Computed properties of Al4SeO5 (C2)

Al4SeO5 was modelled from V2O3 (C2/c) by replacing V by Al, then replacing 16.7% of the O by Se in an ordered pattern.

How was it computed?
Our DFT code relaxed the cell in r2SCAN, with our DFT code's soft PAW datasets, plane waves to 500 eV, Gaussian smearing of 0.02 eV. That geometry also served for the hybrid HSE06 (VASP). A copy was also relaxed with PBEsol (our DFT code).

Computing times, on virtual CPUs of a shared AMD EPYC server
Method | k-points | One run
r2SCAN (our DFT code) | 6×6×6 | 53 s on 1 CPU
PBEsol (our DFT code) | 6×6×6 | 33 s on 1 CPU
r2SCAN+D3(BJ)-ATM (our DFT code) | 6×6×6 | 47 s on 1 CPU
HSE06 (VASP) | 3×3×3 | not given
One run is the wall time to compute the 10-atom cell from scratch, at fixed geometry with those k-points, plus any analysis of its bands, orbitals and charges, which differs between methods.

Where are the atoms?
data_Al4SeO5
_symmetry_space_group_name_H-M 'C2'
_symmetry_Int_Tables_number 5
_cell_length_a 8.928
_cell_length_b 5.007
_cell_length_c 6.113
_cell_angle_alpha 90
_cell_angle_beta 129.15
_cell_angle_gamma 90
loop_
_atom_site_label
_atom_site_fract_x
_atom_site_fract_y
_atom_site_fract_z
Se1 0 0.0798 0.5
O1 0 0.9392 0
O2 0.1498 0.3851 0.0044
O3 0.3546 0.0943 0.556
Al1 0.1311 0.2707 0.2916
Al2 0.4083 0.2404 0.1506

What does the calculation predict?
Property | r2SCAN | HSE06 | PBEsol
Band gap (eV) | 3.21 | 3.83 | 2.43
Formation energy (eV/atom) | −2.598 | n/a | −2.433
Volume per atom (Å³) | 10.59 | n/a | 10.62
Mean static permittivity | 13.6 | n/a | 14.4
Bulk modulus (GPa) | n/a | n/a | 163
Harmonic-mean electron mass (m_e) | 0.316 | n/a | 0.287
Long-wavelength refractive index | 1.99 | n/a | 2.09
Shear modulus (GPa) | n/a | n/a | 74

In r2SCAN the gap is direct; the valence edge is mainly Se p and O p; the conduction edge is mainly Al s and O s. The cohesive energies that follow leave out zero-point motion and spin-orbit coupling. Auxiliary-field quantum Monte Carlo (AFQMC, in our DFT code with VASP) gives a cohesive energy of 5.75 ± 0.07 eV/atom at the r2SCAN geometry, while PBEsol gives 5.95, r2SCAN gives 5.70, Hartree-Fock gives 3.79 and the RPA on Hartree-Fock's orbitals gives 5.36.

What is known of its stability?
At 0 K, r2SCAN finds no imaginary vibration at the zone centre. Its r2SCAN energy of mixing from Al2O3 and Al2Se3 in the R-3c structure is +314 meV/atom.